Relaxed structures: W2Mo

In W2Mo, every Mo atom was replaced by Ti, Nb or Ta. Each began in the structure of W2Mo, and the atoms and the lattice relaxed within its symmetry.

W2Ta (Fmmm), held on the lattice of W2Mo, relaxed in PBE (VASP):
{"group": "Fmmm", "cell": {"a": 3.175, "b": 4.497, "c": 13.488}, "sites": [["Ta", "4b", 0, 0, 0.5], ["W", "8i", 0, 0, 0.1688]]}
